Computed properties of Hf2ZrVTe8 (P-3m1)

This crystal was built from Hf2ZrVS8 (P-3m1; itself made from HfS2 by substitution) by replacing S by Te.

How was it computed?
We optimised the atoms and lattice with plane-wave PBE+D3(BJ), keeping the symmetry.

Computing times, on virtual CPUs of a shared Intel Xeon (Granite Rapids) server
Method | k-points | One run
PBE+D3(BJ) | 9×9×1 | 2.3 min on 2 CPUs
HSE06 | 5×5×1 | 5.1 min on 8 CPUs
One run is the wall time to compute the 12-atom cell from scratch, at fixed geometry with those k-points, plus any analysis of its bands, orbitals and charges, which differs between methods.

A machine-learned potential finds that this structure, once disturbed, distorts and gains at least 6 meV per atom. The density of states is a broadened average over interpolated bands, and can be 20% or more from the value at the Fermi level itself. Bulk Hf2ZrVTe8 was computed with parallel spins. At its relaxed geometry under PBE+D3(BJ), the lower of two antiparallel starts ends within 15 meV per magnetic atom, so the true order is left open.

What does the calculation predict?
Formation energy (eV/atom): PBE+D3(BJ) gives −0.688
Spin moment per atom (μB): PBE+D3(BJ) gives 0.11
Volume per atom (Å³): PBE+D3(BJ) gives 27.24
Density of states within 0.4 eV of E_F (states/eV per atom): PBE+D3(BJ) gives 0.45

It has no band gap in PBE+D3(BJ), and the states at the Fermi level are mainly V d and Te p.

Where are the atoms?
Trigonal, P-3m1 (No. 164), with a = 3.826 Å, c = 25.790 Å
Te 2d (2/3, 1/3, 0.1737), 2d (1/3, 2/3, 0.0617), 2d (2/3, 1/3, 0.4284), 2d (1/3, 2/3, 0.3149)
V 1a (0, 0, 0)
Zr 1b (0, 0, 1/2)
Hf 2c (0, 0, 0.2444)